Relaxed structures: Pd5Zn6

In Pd5Zn6, one Pd atom in 15 (site 3 of 3) was replaced by Ni, Ag or Pt. All runs used one cell of 33 atoms, in which the atoms and the lattice relaxed.

Pd5Zn6 (C2/m), relaxed in PBEsol:
{"group": "C2/m", "cell": {"a": 7.19, "b": 12.789, "c": 4.291, "beta": 126.39}, "sites": [["Pd", "2a", 0, 0, 0], ["Pd", "4g", 0, 0.3258, 0], ["Pd", "4h", 0, 0.1615, 0.5], ["Zn", "4i", 0.2286, 0.5, 0.2302], ["Zn", "8j", 0.2375, 0.34, 0.7372]]}

Pd5Zn6 (C2/m), relaxed in HSEsol:
{"group": "C2/m", "cell": {"a": 7.179, "b": 12.841, "c": 4.302, "beta": 126.58}, "sites": [["Pd", "2a", 0, 0, 0], ["Pd", "4g", 0, 0.3272, 0], ["Pd", "4h", 0, 0.1615, 0.5], ["Zn", "4i", 0.2319, 0.5, 0.2334], ["Zn", "8j", 0.2401, 0.3383, 0.7399]]}

Pd5Zn6 (C2/m), relaxed in HSE06:
{"group": "C2/m", "cell": {"a": 7.262, "b": 13.017, "c": 4.357, "beta": 126.62}, "sites": [["Pd", "2a", 0, 0, 0], ["Pd", "4g", 0, 0.3282, 0], ["Pd", "4h", 0, 0.1615, 0.5], ["Zn", "4i", 0.2331, 0.5, 0.2347], ["Zn", "8j", 0.2411, 0.3376, 0.741]]}

Ni substituting for Pd (site 3 of 3) in Pd5Zn6 (C2/m), 1 in 15, relaxed in r2SCAN:
33
Lattice="-4.2966 -5.7702 0 2.1483 2.8851 6.4342 -8.6317 5.7984 0" pbc="T T T"
Zn -6.46 -4.259 0.044
Zn -6.469 -1.559 0.006
Zn -2.146 -1.501 0.044
Pd -8.619 0.019 0.004
Zn -10.769 1.596 0.006
Zn -4.335 -4.3 2.086
Zn -4.271 -1.46 2.086
Pd -10.775 0.026 2.079
Pd -6.463 0.012 2.079
Ni -2.155 0.005 2.072
Zn -8.628 1.54 2.069
Zn -4.272 1.471 2.078
Zn -8.669 4.337 2.078
Zn -4.313 4.267 2.069
Pd -2.163 -2.869 2.215
Pd -6.471 2.904 2.212
Pd -2.146 2.879 2.215
Pd -8.619 0.019 4.21
Pd -4.314 0 4.237
Pd 0.004 0.01 4.237
Zn -2.152 -1.353 4.309
Zn -2.158 1.362 4.309
Zn -6.465 -1.377 4.359
Zn -6.469 1.397 4.359
Pd -8.624 2.919 4.353
Pd -4.317 2.889 4.353
Pd -0.006 2.89 4.353
Zn -6.472 4.411 4.359
Zn -6.476 7.185 4.359
Pd -2.148 -2.862 6.423
Pd -2.161 2.871 6.423
Zn -4.303 4.455 6.432
Zn -4.341 7.123 6.432

Ni substituting for Pd (site 3 of 3) in Pd5Zn6 (C2/m), 1 in 15, relaxed in PBEsol:
33
Lattice="-4.2726 -5.7467 0 2.1363 2.8734 6.3886 -8.583 5.7746 0" pbc="T T T"
Zn -6.422 -4.232 0.045
Zn -6.432 -1.562 0.006
Zn -2.136 -1.506 0.045
Pd -8.57 0.019 0.003
Zn -10.708 1.6 0.006
Zn -8.58 1.544 2.039
Zn -4.25 1.477 2.049
Zn -4.288 4.24 2.039
Zn -8.618 4.307 2.049
Zn -4.309 -4.271 2.057
Zn -4.249 -1.467 2.057
Pd -10.715 0.024 2.063
Pd -6.426 0.013 2.063
Ni -2.143 0.005 2.063
Pd -2.151 -2.86 2.222
Pd -6.434 2.892 2.217
Pd -2.135 2.87 2.222
Pd -8.57 0.019 4.155
Pd -4.29 0 4.184
Pd 0.005 0.009 4.184
Zn -6.43 -1.361 4.343
Zn -2.14 -1.34 4.298
Zn -2.145 1.349 4.298
Zn -6.433 1.382 4.341
Pd -8.575 2.907 4.32
Pd -4.293 2.877 4.32
Pd -0.006 2.878 4.325
Zn -6.435 4.402 4.341
Zn -6.438 7.144 4.343
Pd -2.134 -2.852 6.378
Pd -2.151 2.861 6.378
Zn -4.28 4.447 6.384
Zn -4.315 7.084 6.384

Ni substituting for Pd (site 3 of 3) in Pd5Zn6 (C2/m), 1 in 15, relaxed in HSEsol:
33
Lattice="-4.2805 -5.7291 0 2.1402 2.8646 6.4086 -8.5999 5.7576 0" pbc="T T T"
Zn -6.434 -4.237 0.046
Zn -6.444 -1.54 0.005
Zn -2.14 -1.482 0.046
Pd -8.587 0.019 0.002
Zn -10.729 1.578 0.005
Zn -4.319 -4.27 2.082
Zn -4.255 -1.449 2.082
Pd -10.737 0.026 2.069
Pd -6.437 0.012 2.069
Ni -2.147 0.005 2.07
Zn -8.596 1.524 2.067
Zn -4.258 1.46 2.075
Zn -4.298 4.243 2.067
Zn -8.636 4.307 2.075
Pd -2.154 -2.849 2.212
Pd -6.447 2.884 2.207
Pd -2.14 2.859 2.212
Pd -8.587 0.019 4.186
Pd -4.299 0.001 4.213
Pd 0.005 0.009 4.213
Zn -6.441 -1.371 4.335
Zn -2.144 -1.348 4.291
Zn -6.446 1.392 4.333
Zn -2.149 1.358 4.291
Pd -8.592 2.899 4.335
Pd -4.301 2.868 4.335
Pd -0.006 2.869 4.339
Zn -6.448 4.375 4.333
Zn -6.452 7.138 4.335
Pd -2.137 -2.844 6.399
Pd -2.156 2.854 6.399
Zn -4.289 4.415 6.404
Zn -4.324 7.081 6.404

Ni substituting for Pd (site 3 of 3) in Pd5Zn6 (C2/m), 1 in 15, relaxed in HSE06:
33
Lattice="-4.3363 -5.789 0 2.1682 2.8945 6.4984 -8.7114 5.8173 0" pbc="T T T"
Zn -6.516 -4.286 0.043
Zn -6.528 -1.549 0.005
Zn -2.169 -1.493 0.043
Pd -8.698 0.019 0.003
Zn -10.868 1.587 0.005
Zn -4.373 -4.319 2.118
Zn -4.313 -1.46 2.118
Pd -10.876 0.027 2.099
Pd -6.521 0.011 2.099
Ni -2.175 0.005 2.097
Zn -8.707 1.534 2.105
Zn -4.314 1.47 2.112
Zn -4.353 4.293 2.105
Zn -8.747 4.356 2.112
Pd -2.181 -2.875 2.231
Pd -6.53 2.913 2.229
Pd -2.168 2.884 2.231
Zn -2.172 -1.368 4.346
Pd -8.698 0.019 4.258
Pd -4.353 0.001 4.282
Pd 0.004 0.009 4.282
Zn -2.177 1.378 4.346
Zn -6.524 -1.392 4.386
Zn -6.529 1.412 4.387
Pd -8.704 2.928 4.396
Pd -4.357 2.899 4.396
Pd -0.006 2.899 4.398
Zn -6.532 4.415 4.387
Zn -6.537 7.219 4.386
Pd -2.167 -2.876 6.489
Pd -2.182 2.885 6.489
Zn -4.345 4.455 6.496
Zn -4.38 7.161 6.496

Ag substituting for Pd (site 3 of 3) in Pd5Zn6 (C2/m), 1 in 15, relaxed in r2SCAN:
33
Lattice="-4.2925 -5.8715 0 2.1462 2.9357 6.4112 -8.6232 5.8994 0" pbc="T T T"
Zn -6.448 -1.576 0.002
Pd -4.288 0.042 0.026
Zn -10.773 1.613 0.002
Zn -6.46 1.611 0.002
Zn -6.468 4.297 0.002
Pd -8.641 5.867 0.026
Zn -4.251 -4.292 2.035
Zn -4.346 -1.57 2.035
Pd -10.758 0.022 2.065
Pd -6.462 0.015 2.065
Ag -2.153 0.005 2.074
Zn -8.619 1.554 2.062
Zn -4.35 1.589 2.05
Zn -8.578 4.32 2.05
Zn -4.31 4.354 2.062
Pd -2.128 -2.898 2.225
Pd -2.177 2.908 2.225
Pd -6.464 2.954 2.226
Pd -8.61 0.019 4.194
Pd -4.298 0.019 4.151
Pd -0.007 -0.009 4.151
Zn -6.453 -1.39 4.342
Pd -0.006 2.94 4.345
Pd -8.613 2.955 4.35
Pd -4.315 2.954 4.35
Zn -6.475 7.299 4.342
Zn -2.151 -1.405 4.424
Zn -6.459 1.409 4.354
Zn -2.154 1.414 4.424
Zn -6.469 4.5 4.354
Zn -4.275 -1.294 6.371
Zn -0.03 1.304 6.371
Pd -6.464 2.954 6.41

Ag substituting for Pd (site 3 of 3) in Pd5Zn6 (C2/m), 1 in 15, relaxed in PBEsol:
33
Lattice="-4.2664 -5.8497 0 2.1332 2.9249 6.3615 -8.5682 5.8756 0" pbc="T T T"
Zn -6.409 -1.583 0.002
Pd -4.263 0.039 0.022
Zn -10.704 1.617 0.002
Zn -6.419 1.615 0.002
Zn -6.427 4.27 0.002
Pd -8.584 5.846 0.022
Zn -4.229 -4.269 2.003
Zn -4.315 -1.572 2.003
Pd -10.691 0.02 2.048
Pd -6.422 0.015 2.048
Zn -8.565 1.559 2.03
Zn -4.319 1.59 2.017
Zn -8.528 4.294 2.017
Zn -4.282 4.325 2.03
Ag -2.139 0.004 2.056
Pd -2.118 -2.89 2.236
Pd -6.423 2.942 2.236
Pd -2.161 2.899 2.236
Pd -8.556 0.017 4.137
Pd -4.272 0.017 4.097
Pd -0.006 -0.008 4.097
Zn -6.413 -1.374 4.325
Zn -6.418 1.392 4.337
Pd -8.559 2.943 4.315
Pd -4.288 2.941 4.315
Pd -0.006 2.929 4.311
Zn -6.429 4.492 4.337
Zn -6.433 7.258 4.325
Zn -2.138 -1.385 4.402
Zn -2.14 1.394 4.402
Zn -4.251 -1.283 6.325
Zn -0.027 1.292 6.325
Pd -6.423 2.942 6.36

Ag substituting for Pd (site 3 of 3) in Pd5Zn6 (C2/m), 1 in 15, relaxed in HSEsol:
33
Lattice="-4.2865 -5.7916 0 2.1433 2.8958 6.4096 -8.6173 5.8237 0" pbc="T T T"
Zn -6.441 -1.54 0.001
Pd -4.282 0.044 0.027
Zn -10.764 1.583 0.001
Zn -6.452 1.58 0.002
Zn -6.466 4.254 0.002
Pd -8.636 5.791 0.027
Zn -4.244 -4.239 2.041
Zn -4.343 -1.542 2.041
Pd -10.747 0.029 2.069
Pd -6.458 0.014 2.069
Ag -2.151 0.005 2.077
Zn -8.61 1.53 2.068
Zn -4.35 1.562 2.058
Zn -8.569 4.272 2.058
Zn -4.309 4.304 2.068
Pd -2.123 -2.858 2.228
Pd -6.459 2.917 2.229
Pd -2.178 2.868 2.228
Pd -4.295 0.017 4.146
Pd -0.006 -0.006 4.146
Pd -8.603 0.021 4.19
Zn -6.449 -1.377 4.336
Zn -6.454 1.398 4.347
Pd -8.604 2.92 4.344
Pd -4.314 2.915 4.344
Pd -0.007 2.901 4.336
Zn -6.464 4.436 4.347
Zn -6.47 7.212 4.336
Zn -2.147 -1.394 4.417
Zn -2.155 1.405 4.417
Zn -4.268 -1.287 6.367
Zn -0.033 1.298 6.367
Pd -6.459 2.917 6.408

Ag substituting for Pd (site 3 of 3) in Pd5Zn6 (C2/m), 1 in 15, relaxed in HSE06:
33
Lattice="-4.3421 -5.8536 0 2.1711 2.9268 6.4998 -8.731 5.8873 0" pbc="T T T"
Zn -6.526 -1.547 0.001
Pd -4.337 0.045 0.03
Zn -10.905 1.592 0.001
Zn -6.537 1.589 0.001
Zn -6.552 4.309 0.001
Pd -8.752 5.853 0.03
Zn -4.296 -4.288 2.081
Zn -4.404 -1.554 2.081
Pd -10.888 0.03 2.099
Pd -6.543 0.015 2.099
Ag -2.179 0.006 2.109
Zn -8.723 1.54 2.106
Zn -4.41 1.575 2.097
Zn -8.679 4.324 2.097
Zn -4.366 4.358 2.106
Pd -2.149 -2.887 2.243
Pd -6.544 2.949 2.244
Pd -2.208 2.898 2.243
Pd -4.35 0.019 4.218
Pd -0.008 -0.007 4.218
Pd -8.715 0.022 4.262
Zn -6.533 -1.399 4.387
Zn -6.539 1.421 4.398
Pd -4.372 2.947 4.404
Pd -0.008 2.932 4.397
Pd -8.717 2.952 4.404
Zn -6.549 4.478 4.398
Zn -6.555 7.297 4.387
Zn -2.175 -1.419 4.473
Zn -2.183 1.43 4.473
Zn -4.324 -1.306 6.454
Zn -0.033 1.317 6.454
Pd -6.544 2.949 6.498

Pt substituting for Pd (site 3 of 3) in Pd5Zn6 (C2/m), 1 in 15, relaxed in r2SCAN:
33
Lattice="-4.3091 -5.7985 0 2.1545 2.8992 6.451 -8.6513 5.8229 0" pbc="T T T"
Zn -6.486 -1.551 -0.001
Pd -8.64 0.016 0.005
Zn -10.794 1.584 -0.001
Zn -6.476 1.577 0.005
Zn -6.495 4.254 0.005
Zn -4.312 -4.289 2.086
Zn -4.318 -1.501 2.086
Pd -10.795 0.023 2.087
Pd -6.485 0.009 2.087
Pt -2.16 0.004 2.067
Zn -8.642 1.532 2.084
Zn -4.325 1.517 2.085
Zn -8.646 4.314 2.085
Zn -4.329 4.299 2.084
Pd -10.808 2.918 2.218
Pd -6.486 2.915 2.229
Pd -2.163 2.913 2.218
Pd -8.64 0.016 4.234
Pd -4.322 0.008 4.236
Pd -8.649 5.823 4.236
Zn -6.478 -1.379 4.37
Zn -2.158 -1.386 4.357
Zn -6.482 1.402 4.375
Zn -2.162 1.394 4.357
Pd -8.644 2.917 4.371
Pd -4.327 2.914 4.371
Pd -0.006 2.903 4.363
Zn -6.49 4.429 4.375
Zn -6.494 7.21 4.37
Zn -4.316 -1.331 6.443
Zn -0.004 1.339 6.443
Pd -10.798 2.932 6.442
Pd -2.174 2.899 6.442

Pt substituting for Pd (site 3 of 3) in Pd5Zn6 (C2/m), 1 in 15, relaxed in PBEsol:
33
Lattice="-4.2846 -5.7754 0 2.1423 2.8877 6.4043 -8.5999 5.7979 0" pbc="T T T"
Pd -8.59 0.015 0.005
Zn -6.438 1.579 0.005
Zn -6.456 4.226 0.005
Zn -4.285 -4.26 2.055
Zn -4.294 -1.508 2.055
Pd -10.733 0.022 2.072
Pd -6.447 0.008 2.072
Pt -2.147 0.004 2.055
Zn -8.592 1.533 2.055
Zn -4.302 1.522 2.055
Zn -8.593 4.283 2.055
Zn -4.303 4.273 2.055
Pd -10.743 2.907 2.225
Pd -6.447 2.903 2.235
Pd -2.152 2.899 2.225
Pd -8.59 0.015 4.182
Pd -4.295 0.008 4.179
Pd 0 0 4.179
Zn -2.146 -1.373 4.345
Zn -2.149 1.38 4.345
Pd -8.594 2.903 4.339
Pd -4.301 2.902 4.339
Pd -0.005 2.891 4.331
Zn -6.44 -1.365 4.353
Zn -6.443 1.385 4.358
Zn -6.452 4.421 4.358
Zn -6.455 7.17 4.353
Pd -2.138 -2.882 6.399
Zn -4.29 -1.314 6.394
Zn -4.305 1.332 6.403
Zn -0.005 1.322 6.394
Pd -2.157 2.89 6.399
Zn -8.59 4.473 6.403

Pt substituting for Pd (site 3 of 3) in Pd5Zn6 (C2/m), 1 in 15, relaxed in HSEsol:
33
Lattice="-4.2949 -5.7513 0 2.1475 2.8757 6.4288 -8.6209 5.774 0" pbc="T T T"
Pd -8.611 0.015 0.005
Zn -6.453 1.554 0.006
Zn -6.473 4.228 0.006
Zn -4.297 -4.259 2.085
Zn -4.303 -1.485 2.085
Pd -10.758 0.022 2.08
Pd -6.463 0.008 2.08
Pt -2.153 0.004 2.061
Zn -8.612 1.513 2.085
Zn -4.311 1.5 2.084
Zn -8.615 4.282 2.084
Zn -4.314 4.269 2.085
Pd -2.149 -2.88 2.214
Pd -6.463 2.891 2.227
Pd -2.156 2.887 2.214
Pd -8.611 0.015 4.217
Pd -4.305 0.008 4.213
Pd 0 0 4.213
Zn -6.454 -1.374 4.347
Zn -2.151 -1.38 4.336
Zn -2.154 1.388 4.336
Pd -0.005 2.879 4.347
Zn -6.472 7.155 4.347
Zn -6.458 1.394 4.354
Pd -8.615 2.891 4.357
Pd -4.311 2.891 4.357
Zn -6.468 4.388 4.354
Pd -2.143 -2.869 6.422
Zn -4.301 -1.328 6.419
Zn -4.315 1.346 6.428
Zn -0.005 1.336 6.419
Pd -2.162 2.876 6.422
Zn -8.611 4.436 6.428

Pt substituting for Pd (site 3 of 3) in Pd5Zn6 (C2/m), 1 in 15, relaxed in HSE06:
33
Lattice="-4.346 -5.819 0 2.173 2.9095 6.5132 -8.7251 5.8433 0" pbc="T T T"
Pd -8.714 0.016 0.005
Zn -6.53 1.566 0.006
Zn -6.552 4.285 0.006
Zn -4.35 -4.317 2.122
Zn -4.353 -1.494 2.122
Pd -10.887 0.024 2.107
Pd -6.541 0.008 2.107
Pt -2.179 0.004 2.087
Zn -8.716 1.526 2.121
Zn -4.361 1.509 2.121
Zn -8.721 4.342 2.121
Zn -4.366 4.325 2.121
Pd -2.176 -2.913 2.231
Pd -6.541 2.926 2.244
Pd -2.181 2.921 2.231
Pd -8.714 0.016 4.284
Pd -4.358 0.008 4.283
Pd 0.001 0 4.283
Zn -6.532 -1.396 4.395
Zn -2.177 -1.401 4.382
Zn -6.536 1.417 4.402
Zn -2.18 1.409 4.382
Pd -8.718 2.926 4.415
Pd -4.364 2.925 4.415
Pd -0.006 2.914 4.405
Zn -6.546 4.434 4.402
Zn -6.55 7.248 4.395
Pd -2.167 -2.901 6.504
Zn -4.352 -1.353 6.505
Zn -4.368 1.368 6.512
Zn -0.005 1.361 6.505
Pd -2.19 2.909 6.504
Zn -8.714 4.484 6.512
